Tetragonal TiTa2NbN4 from first principles

This crystal was built from TiTa2NbC4 (I-4m2; itself made from TaC by substitution) by replacing C by N.

Method
Structure relaxed by r2SCAN in our DFT code. Relaxed separately: PBEsol (our DFT code) and the machine-learned potential PET-OMAD-S.

Computing times, on virtual CPUs of a shared Intel Xeon (Granite Rapids) server
Method | k-points | One run
r2SCAN (our DFT code) | 12×12×12 | 2.9 min on 2 CPUs
r2SCAN (VASP) | 12×12×12 | not given
PBEsol (our DFT code) | 12×12×12 | 1.9 min on 1 CPU
r2SCAN+SOC (our DFT code) | 12×12×12 | 7.8 min on 2 CPUs
PET-OMAD-S | n/a | under 1 s on 1 CPU
One run is the wall time to compute the 8-atom cell from scratch, at fixed geometry with those k-points, plus any analysis of its bands, orbitals and charges, which differs between methods.

A machine-learned potential finds that this structure, once disturbed, distorts and gains at least 42 meV per atom. The density of states is a broadened average over interpolated bands, and can be 20% or more from the value at the Fermi level itself.

Structure
Tetragonal, I-4m2 (No. 119), with a = 4.363 Å, c = 8.736 Å
N 4e (0, 0, 0.253), 4f (0, 1/2, 0.002)
Ti 2b (0, 0, 1/2)
Nb 2d (1/2, 0, 1/4)
Ta 2a (0, 0, 0), 2c (0, 1/2, 1/4)

Properties
Property | Method and value
Formation energy (eV/atom) | r2SCAN gives −1.274, PBEsol gives −1.322, PET-OMAD-S gives −1.349
Volume per atom (Å³) | r2SCAN gives 10.39, PBEsol gives 10.21, PET-OMAD-S gives 10.24
Density of states at E_F (states/eV per atom) | r2SCAN gives 0.44, PBEsol gives 0.44
Highest phonon at Γ (cm⁻¹) | PBEsol gives 630, PET-OMAD-S gives 626

It has no band gap in r2SCAN, and the states at the Fermi level are mainly Ta d, Ti d and Nb d.

Stability
At 0 K, PBEsol finds it unstable, with imaginary vibration at the zone centre (down to 142i cm⁻¹).